Tetragonal Sr3Fe2O5F2 from first principles

The starting structure is that of Ba3In2O5F2 (I4/mmm), with In replaced by Fe, and Ba replaced by Sr.

Method
VASP relaxed the atoms and the lattice in PBE+U, with PBE PAW potentials (O, F, Fe_pv, Sr_sv), a 520 eV cutoff, Gaussian smearing of 0.05 eV, U = 5.3 eV on Fe d and 4×4×4 k-points along the computed cell's own vectors. r2SCAN was run once at that geometry, with no U, from the same starting spins. The spins are collinear and spin–orbit coupling is left out, so no moment has an orbital part. An atom's moment is the part within a sphere round it, so the atoms' moments needn't add up to the cell's. In a test, such moments on V to Ni lay typically 0.2 to 0.4 μB from measured ordered moments. In a test, a search of spin orders like the one below ended with antiparallel spins for three in four known antiferromagnets, and with parallel ones for seven in eight ferromagnets.

Computing times, on virtual CPUs of a shared server
Method | k-points | Work | Runs | Total CPU time
PBE+U (VASP) | 4×4×4 | 1 cell of 24 atoms, relaxed | 8 | 4.8 h
r2SCAN (VASP) | 4×4×4 | 1 cell of 24 atoms, fixed geometry | 1 | 2 h
A total includes any relaxation, mostly from another method's geometry, and further runs for band edges, spin states, other properties or references, whose cells and meshes can differ.

The PBE+U formation energy is against the pure elements, each relaxed by the same method but with no U on Fe. It includes the fitted corrections of Wang et al. (2021) that the Materials Project uses: −0.687 eV for each O, −0.462 eV for each F and −2.256 eV for each Fe. In a test on known compounds, such values lay typically 0.05 eV per atom from measured enthalpies, and over 0.18 in one case of ten. It doesn't show whether the crystal is stable against other compounds.

Structure
The crystal is tetragonal (I4/mmm). Its 24-atom cell in fractional coordinates:
a, b, c = 5.56, 5.56, 11.16 Å; α, β, γ = 75.58°, 90°, 90°
O 0.25 0.1487 0.2026
O 0.75 0.1487 0.2026
O 0 0 0
O 0.75 0.8513 0.7974
O 0.25 0.8513 0.7974
O 0.75 0.6487 0.2026
O 0.25 0.6487 0.2026
O 0.5 0.5 0
O 0.25 0.3513 0.7974
O 0.75 0.3513 0.7974
F 0.5 0.2909 0.4183
F 0.5 0.7091 0.5817
F 0 0.7909 0.4183
F 0 0.2091 0.5817
Fe 0.5 0.5888 0.8224
Fe 0.5 0.4112 0.1776
Fe 0 0.0888 0.8224
Fe 0 0.9112 0.1776
Sr 0.5 0 0
Sr 0.5 0.8256 0.3488
Sr 0.5 0.1744 0.6512
Sr 0 0.5 0
Sr 0 0.3256 0.3488
Sr 0 0.6744 0.6512

Spin moments in μB, in the same order of atoms:
PBE+U: 0.00 0.00 0.00 0.00 0.00 0.00 0.00 0.00 0.00 0.00 −0.01 0.01 0.01 −0.01 4.16 −4.16 −4.16 4.16 0.00 0.00 0.00 0.00 0.00 0.00
r2SCAN: 0.00 0.00 0.00 0.00 0.00 0.00 0.00 0.00 0.00 0.00 −0.01 0.01 0.01 −0.01 3.90 −3.90 −3.90 3.90 0.00 0.00 0.00 0.00 0.00 0.00

Results
Net spin moment of the 24-atom cell: PBE+U gives 0.00 μB, r2SCAN gives 0.00 μB
Formation energy: PBE+U gives −2.853 eV/atom
Volume: PBE+U gives 13.92 Å³ per atom

In PBE+U the state given has antiparallel spins that cancel, and a gap at the computed k-points. Its spins started with sizes of 5 μB on Fe. The cell was doubled to hold this order. The crystal was first relaxed from a start with parallel spins, and two other patterns of signs were then tried at that geometry. The lower lay 248 meV per atom of Fe below the first state, so it was relaxed in its turn and is the one given. The first had parallel spins, with a net moment of 20.00 μB for this cell. An order that wasn't tried may lie lower. The relaxation kept the symmetry of the atoms and their starting spins. Any distortions of under 0.02 Å were then averaged out.

Experiment
The measured lattice constant a is 3.908 Å (Rong et al., 2026), while PBE+U gives 3.931 Å. The measured lattice constant c is 21.383 Å (Rong et al., 2026), while PBE+U gives 21.617 Å.